Relaxed structures: Sn2Si5C

Biaxial strain was applied to Sn2Si5C in the (001) plane. Positive strain is tensile. The atoms and the rest of the lattice relaxed, so that the only stress is the imposed one.

Sn2Si5C (I-4), relaxed in vdW-DF-cx (SIESTA):
{"group": "I-4", "cell": {"a": 5.525, "c": 10.628}, "sites": [["C", "2a", 0, 0, 0], ["Si", "2d", 0, 0.5, 0.75], ["Si", "8g", 0.1806, 0.2125, 0.8868], ["Sn", "2b", 0, 0, 0.5], ["Sn", "2c", 0, 0.5, 0.25]]}

Sn2Si5C (I-4), +1.2% biaxial strain in the (001) plane, relaxed in r2SCAN (VASP):
{"group": "I-4", "cell": {"a": 5.549, "c": 10.452}, "sites": [["C", "2a", 0, 0, 0], ["Si", "2d", 0, 0.5, 0.75], ["Si", "8g", 0.181, 0.2125, 0.8865], ["Sn", "2b", 0, 0, 0.5], ["Sn", "2c", 0, 0.5, 0.25]]}

Sn2Si5C (I-4), +1.2% biaxial strain in the (001) plane, relaxed in PBEsol (VASP):
{"group": "I-4", "cell": {"a": 5.537, "c": 10.391}, "sites": [["C", "2a", 0, 0, 0], ["Si", "2d", 0, 0.5, 0.75], ["Si", "8g", 0.1798, 0.2118, 0.8866], ["Sn", "2b", 0, 0, 0.5], ["Sn", "2c", 0, 0.5, 0.25]]}

Sn2Si5C (I-4), +1.2% biaxial strain in the (001) plane, relaxed in vdW-DF-cx (SIESTA):
{"group": "I-4", "cell": {"a": 5.592, "c": 10.502}, "sites": [["C", "2a", 0, 0, 0], ["Si", "2d", 0, 0.5, 0.75], ["Si", "8g", 0.1806, 0.2122, 0.8867], ["Sn", "2b", 0, 0, 0.5], ["Sn", "2c", 0, 0.5, 0.25]]}

Sn2Si5C (I-4), +2.4% biaxial strain in the (001) plane, relaxed in r2SCAN (VASP):
{"group": "I-4", "cell": {"a": 5.615, "c": 10.334}, "sites": [["C", "2a", 0, 0, 0], ["Si", "2d", 0, 0.5, 0.75], ["Si", "8g", 0.1809, 0.2122, 0.8865], ["Sn", "2b", 0, 0, 0.5], ["Sn", "2c", 0, 0.5, 0.25]]}

Sn2Si5C (I-4), +2.4% biaxial strain in the (001) plane, relaxed in PBEsol (VASP):
{"group": "I-4", "cell": {"a": 5.602, "c": 10.251}, "sites": [["C", "2a", 0, 0, 0], ["Si", "2d", 0, 0.5, 0.75], ["Si", "8g", 0.1796, 0.2115, 0.8866], ["Sn", "2b", 0, 0, 0.5], ["Sn", "2c", 0, 0.5, 0.25]]}

Sn2Si5C (I-4), +2.4% biaxial strain in the (001) plane, relaxed in vdW-DF-cx (SIESTA):
{"group": "I-4", "cell": {"a": 5.658, "c": 10.369}, "sites": [["C", "2a", 0, 0, 0], ["Si", "2d", 0, 0.5, 0.75], ["Si", "8g", 0.1805, 0.2118, 0.8866], ["Sn", "2b", 0, 0, 0.5], ["Sn", "2c", 0, 0.5, 0.25]]}

Sn2Si5C (I-4), +3.6% biaxial strain in the (001) plane, relaxed in r2SCAN (VASP):
{"group": "I-4", "cell": {"a": 5.68, "c": 10.21}, "sites": [["C", "2a", 0, 0, 0], ["Si", "2d", 0, 0.5, 0.75], ["Si", "8g", 0.1807, 0.2118, 0.8864], ["Sn", "2b", 0, 0, 0.5], ["Sn", "2c", 0, 0.5, 0.25]]}

Sn2Si5C (I-4), +3.6% biaxial strain in the (001) plane, relaxed in PBEsol (VASP):
{"group": "I-4", "cell": {"a": 5.668, "c": 10.087}, "sites": [["C", "2a", 0, 0, 0], ["Si", "2d", 0, 0.5, 0.75], ["Si", "8g", 0.1792, 0.2109, 0.8866], ["Sn", "2b", 0, 0, 0.5], ["Sn", "2c", 0, 0.5, 0.25]]}

Sn2Si5C (I-4), +3.6% biaxial strain in the (001) plane, relaxed in vdW-DF-cx (SIESTA):
{"group": "I-4", "cell": {"a": 5.724, "c": 10.203}, "sites": [["C", "2a", 0, 0, 0], ["Si", "2d", 0, 0.5, 0.75], ["Si", "8g", 0.18, 0.2113, 0.8866], ["Sn", "2b", 0, 0, 0.5], ["Sn", "2c", 0, 0.5, 0.25]]}

Sn2Si5C (I-4), +3.6% biaxial strain in the (001) plane, other dimensions held, relaxed in r2SCAN (VASP):
{"group": "I-4", "cell": {"a": 5.68, "c": 10.565}, "sites": [["C", "2a", 0, 0, 0], ["Si", "2d", 0, 0.5, 0.75], ["Si", "8g", 0.1812, 0.2118, 0.8865], ["Sn", "2b", 0, 0, 0.5], ["Sn", "2c", 0, 0.5, 0.25]]}

Sn2Si5C (I-4), +3.6% biaxial strain in the (001) plane, other dimensions held, relaxed in PBEsol (VASP):
{"group": "I-4", "cell": {"a": 5.668, "c": 10.518}, "sites": [["C", "2a", 0, 0, 0], ["Si", "2d", 0, 0.5, 0.75], ["Si", "8g", 0.1798, 0.211, 0.8867], ["Sn", "2b", 0, 0, 0.5], ["Sn", "2c", 0, 0.5, 0.25]]}

Sn2Si5C (I-4), +3.6% biaxial strain in the (001) plane, other dimensions held, relaxed in vdW-DF-cx (SIESTA):
{"group": "I-4", "cell": {"a": 5.724, "c": 10.628}, "sites": [["C", "2a", 0, 0, 0], ["Si", "2d", 0, 0.5, 0.75], ["Si", "8g", 0.1806, 0.2113, 0.8868], ["Sn", "2b", 0, 0, 0.5], ["Sn", "2c", 0, 0.5, 0.25]]}
